Relaxed structures: NaMgAsO4

In NaMgAsO4, every Na atom was replaced by Li or K. Each began in the structure of NaMgAsO4, and the atoms and the lattice relaxed within its symmetry.

NaMgAsO4 (I-4), relaxed in TM (VASP):
{"group": "I-4", "cell": {"a": 5.254, "c": 7.599}, "sites": [["As", "2d", 0, 0.5, 0.75], ["Mg", "2b", 0, 0, 0.5], ["Na", "2a", 0, 0, 0], ["O", "8g", 0.1618, 0.2812, 0.6263]]}

NaMgAsO4 (I-4), relaxed in HSEsol (VASP):
{"group": "I-4", "cell": {"a": 5.221, "c": 7.717}, "sites": [["As", "2d", 0, 0.5, 0.75], ["Mg", "2b", 0, 0, 0.5], ["Na", "2a", 0, 0, 0], ["O", "8g", 0.1541, 0.283, 0.6269]]}

LiMgAsO4 (I-4), relaxed in r2SCAN (VASP):
{"group": "I-4", "cell": {"a": 4.852, "c": 7.746}, "sites": [["As", "2d", 0, 0.5, 0.75], ["Li", "2a", 0, 0, 0], ["Mg", "2b", 0, 0, 0.5], ["O", "8g", 0.1976, 0.2939, 0.6233]]}

LiMgAsO4 (I-4), relaxed in TM (VASP):
{"group": "I-4", "cell": {"a": 4.885, "c": 7.569}, "sites": [["As", "2d", 0, 0.5, 0.75], ["Li", "2a", 0, 0, 0], ["Mg", "2b", 0, 0, 0.5], ["O", "8g", 0.2027, 0.2932, 0.6224]]}

LiMgAsO4 (I-4), relaxed in HSE06 (VASP):
{"group": "I-4", "cell": {"a": 4.866, "c": 7.795}, "sites": [["As", "2d", 0, 0.5, 0.75], ["Li", "2a", 0, 0, 0], ["Mg", "2b", 0, 0, 0.5], ["O", "8g", 0.1943, 0.2947, 0.6237]]}

LiMgAsO4 (I-4), relaxed in HSEsol (VASP):
{"group": "I-4", "cell": {"a": 4.844, "c": 7.691}, "sites": [["As", "2d", 0, 0.5, 0.75], ["Li", "2a", 0, 0, 0], ["Mg", "2b", 0, 0, 0.5], ["O", "8g", 0.196, 0.2948, 0.6233]]}

KMgAsO4 (I-4), relaxed in r2SCAN (VASP):
{"group": "I-4", "cell": {"a": 5.587, "c": 7.882}, "sites": [["As", "2d", 0, 0.5, 0.75], ["K", "2a", 0, 0, 0], ["Mg", "2b", 0, 0, 0.5], ["O", "8g", 0.1091, 0.2732, 0.6306]]}

KMgAsO4 (I-4), relaxed in TM (VASP):
{"group": "I-4", "cell": {"a": 5.605, "c": 7.771}, "sites": [["As", "2d", 0, 0.5, 0.75], ["K", "2a", 0, 0, 0], ["Mg", "2b", 0, 0, 0.5], ["O", "8g", 0.1159, 0.2726, 0.6302]]}

KMgAsO4 (I-4), relaxed in HSE06 (VASP):
{"group": "I-4", "cell": {"a": 5.593, "c": 7.954}, "sites": [["As", "2d", 0, 0.5, 0.75], ["K", "2a", 0, 0, 0], ["Mg", "2b", 0, 0, 0.5], ["O", "8g", 0.1059, 0.2739, 0.6311]]}

KMgAsO4 (I-4), relaxed in HSEsol (VASP):
{"group": "I-4", "cell": {"a": 5.551, "c": 7.875}, "sites": [["As", "2d", 0, 0.5, 0.75], ["K", "2a", 0, 0, 0], ["Mg", "2b", 0, 0, 0.5], ["O", "8g", 0.1093, 0.2741, 0.6307]]}
